Pb5STeSe3 (Imm2)

Pb5STeSe3 was modelled from Ba5SSe4 (Immm) by replacing Ba by Pb, then replacing 25% of the Se by Te in an ordered pattern.

We optimised the atoms and lattice with plane-wave HSE06 in VASP, keeping the symmetry. We then ran the hybrid HSE12 (VASP) on the result. For comparison we relaxed it with r2SCAN (VASP) and the machine-learned potential SevenNet-l3i5.

Computing times, on virtual CPUs of a shared Intel Xeon server
Method | k-points | One run
HSE06 (VASP) | 3×3×3 | 7.8 min on 16 CPUs
r2SCAN (VASP) | 6×6×6 | 3.2 min on 6 CPUs
HSE12 (VASP) | 3×3×3 | 5.8 min on 16 CPUs
SevenNet-l3i5 | n/a | under 1 s on 1 CPU
One run is the wall time to compute the 10-atom cell from scratch, at fixed geometry with those k-points, plus any analysis of its bands, orbitals and charges, which differs between methods. Semilocal runs correct the energies, forces and stresses of HSE06 (VASP) for a coarse k-mesh, and a single run's time leaves them out.

Spin-orbit coupling is left out of the properties listed below, though the crystal holds Pb and Te. The formation energy's elemental references include the S8 molecule. HSE12 is a refit of the screened hybrid HSE06, with more exact exchange. The HSE06 k-mesh is coarse, which can put its gap about 0.1 eV off.

data_Pb5STeSe3
_symmetry_space_group_name_H-M 'Imm2'
_symmetry_Int_Tables_number 44
_cell_length_a 4.376
_cell_length_b 6.219
_cell_length_c 21.952
_cell_angle_alpha 90
_cell_angle_beta 90
_cell_angle_gamma 90
loop_
_atom_site_label
_atom_site_fract_x
_atom_site_fract_y
_atom_site_fract_z
S1 0.5 0 0.4991
Te1 0 0.5 0.398
Se1 0.5 0 0.1012
Se2 0 0.5 0.1933
Se3 0.5 0 0.3001
Pb1 0 0 0.0073
Pb2 0 0 0.7929
Pb3 0 0 0.2046
Pb4 0 0 0.5962
Pb5 0 0 0.4073

Method | Band gap (eV) | Formation energy (eV/atom) | Volume per atom (Å³) | Harmonic-mean hole mass (m_e)
HSE06 | 0.71 | −0.551 | 29.87 | n/a
r2SCAN | 0.60 | −0.625 | 30.00 | 0.13
SevenNet-l3i5 | n/a | −0.518 | 30.51 | n/a
HSE12 | 0.86 | n/a | n/a | n/a

In HSE06 the gap is direct. PBEsol in the program VASP disagrees on the band gap, giving 0.13 eV. The tight-binding model GFN1-xTB disagrees on the volume per atom, giving 26.43 Å³.

At 0 K, SevenNet-l3i5 finds it unstable, with imaginary vibration at the zone centre (down to 61i cm⁻¹).